Relaxed structures: AgSbF2Br2

Biaxial strain was applied to AgSbF2Br2 in the (001) plane. Positive strain is tensile. Indices refer to the conventional cell of the ordered crystal (P4mm). The atoms and the rest of the lattice relaxed, so that the only stress is the imposed one.

AgSbF2Br2 (P4mm), unstable to distortion according to a learned potential, relaxed in PBE+D3(BJ) (GPAW):
{"group": "P4mm", "cell": {"a": 3.877, "c": 8.473}, "sites": [["Ag", "1b", 0.5, 0.5, 0.3108], ["Br", "1a", 0, 0, 0.2741], ["Br", "1b", 0.5, 0.5, 0.6488], ["F", "2c", 0, 0.5, 0.9607], ["Sb", "1a", 0, 0, 0.8449]]}

AgSbF2Br2 (P4mm), -1% biaxial strain in the (001) plane, relaxed in PBE+D3(BJ) (GPAW):
{"group": "P4mm", "cell": {"a": 3.838, "c": 8.624}, "sites": [["Ag", "1b", 0.5, 0.5, 0.3134], ["Br", "1a", 0, 0, 0.2771], ["Br", "1b", 0.5, 0.5, 0.649], ["F", "2c", 0, 0.5, 0.9593], ["Sb", "1a", 0, 0, 0.8419]]}

AgSbF2Br2 (P4mm), -0.5% biaxial strain in the (001) plane, relaxed in PBE+D3(BJ) (GPAW):
{"group": "P4mm", "cell": {"a": 3.858, "c": 8.552}, "sites": [["Ag", "1b", 0.5, 0.5, 0.3118], ["Br", "1a", 0, 0, 0.2764], ["Br", "1b", 0.5, 0.5, 0.6489], ["F", "2c", 0, 0.5, 0.9599], ["Sb", "1a", 0, 0, 0.8431]]}

AgSbF2Br2 (P4mm), +0.5% biaxial strain in the (001) plane, relaxed in PBE+D3(BJ) (GPAW):
{"group": "P4mm", "cell": {"a": 3.896, "c": 8.403}, "sites": [["Ag", "1b", 0.5, 0.5, 0.3114], ["Br", "1a", 0, 0, 0.2696], ["Br", "1b", 0.5, 0.5, 0.6488], ["F", "2c", 0, 0.5, 0.9614], ["Sb", "1a", 0, 0, 0.8475]]}

AgSbF2Br2 (P4mm), +1% biaxial strain in the (001) plane, relaxed in PBE+D3(BJ) (GPAW):
{"group": "P4mm", "cell": {"a": 3.916, "c": 8.33}, "sites": [["Ag", "1b", 0.5, 0.5, 0.3132], ["Br", "1a", 0, 0, 0.2623], ["Br", "1b", 0.5, 0.5, 0.6487], ["F", "2c", 0, 0.5, 0.9623], ["Sb", "1a", 0, 0, 0.8512]]}

AgSbF2Br2 (P4mm), +1% biaxial strain in the (001) plane, other dimensions held, relaxed in PBE+D3(BJ) (GPAW):
{"group": "P4mm", "cell": {"a": 3.916, "c": 8.473}, "sites": [["Ag", "1b", 0.5, 0.5, 0.3165], ["Br", "1a", 0, 0, 0.263], ["Br", "1b", 0.5, 0.5, 0.6495], ["F", "2c", 0, 0.5, 0.9603], ["Sb", "1a", 0, 0, 0.8503]]}
